Crystal record: In2Fe2STe3 (P3m1)

In2Fe2STe3 was built from In2Ga2STe3 (P3m1; itself made from GaTe by substitution) by replacing Ga by Fe.

Structure relaxed by r2SCAN+D3(BJ) in the program VASP. Relaxed separately: rev-vdW-DF2 (VASP).

Computing times, on virtual CPUs of a shared Intel Xeon server
Method | k-points | One run
r2SCAN+D3(BJ) (VASP) | 10×10×2 | not given
r2SCAN+D3(BJ) (GPAW) | 10×10×2 | 4.3 min on 8 CPUs
rev-vdW-DF2 (VASP) | 10×10×2 | not given
r2SCAN (GPAW) | 10×10×2 | 4.2 min on 8 CPUs
HLE17 (VASP) | 10×10×2 | not given
One run is the wall time to compute the 8-atom cell from scratch, at fixed geometry with those k-points, plus any analysis of its bands, orbitals and charges, which differs between methods.

r2SCAN+D3(BJ) tends to overstate a metal's moments. The formation energy's elemental references include the S8 molecule. The density of states is a broadened average over interpolated bands, and can be 20% or more from the value at the Fermi level itself. The spins were started parallel, and another order may lie lower.

The crystal is trigonal (P3m1). Its primitive cell in JSON:
{"lattice_angstrom": [[4.1024, 0.0, 0.0], [-2.0512, 3.5528, 0.0], [0.0, 0.0, 16.0412]], "species": ["S", "Fe", "Fe", "In", "In", "Te", "Te", "Te"], "fractional": [[0.3333, 0.6667, 0.5858], [0.3333, 0.6667, 0.1889], [0.3333, 0.6667, 0.3239], [0.6667, 0.3333, 0.6497], [0.6667, 0.3333, 0.8233], [0.3333, 0.6667, 0.9162], [0.6667, 0.3333, 0.3858], [0.6667, 0.3333, 0.1263]]}

Formation energy (eV/atom): r2SCAN+D3(BJ) gives −0.098, rev-vdW-DF2 gives −0.003
Spin moment per atom (μB): r2SCAN+D3(BJ) gives 0.75, rev-vdW-DF2 gives 0.38
Volume per atom (Å³): r2SCAN+D3(BJ) gives 29.23, rev-vdW-DF2 gives 28.41
Density of states at E_F (states/eV per atom): r2SCAN+D3(BJ) gives 0.27, rev-vdW-DF2 gives 0.74

It has no band gap in r2SCAN+D3(BJ), and the states at the Fermi level are mainly Fe d and Te p. The hybrid MN12-SX in the program VASP has no result, as it failed a test of convergence. The hybrid HSE06+D3(BJ) in the program VASP has no result, as it failed a test of convergence.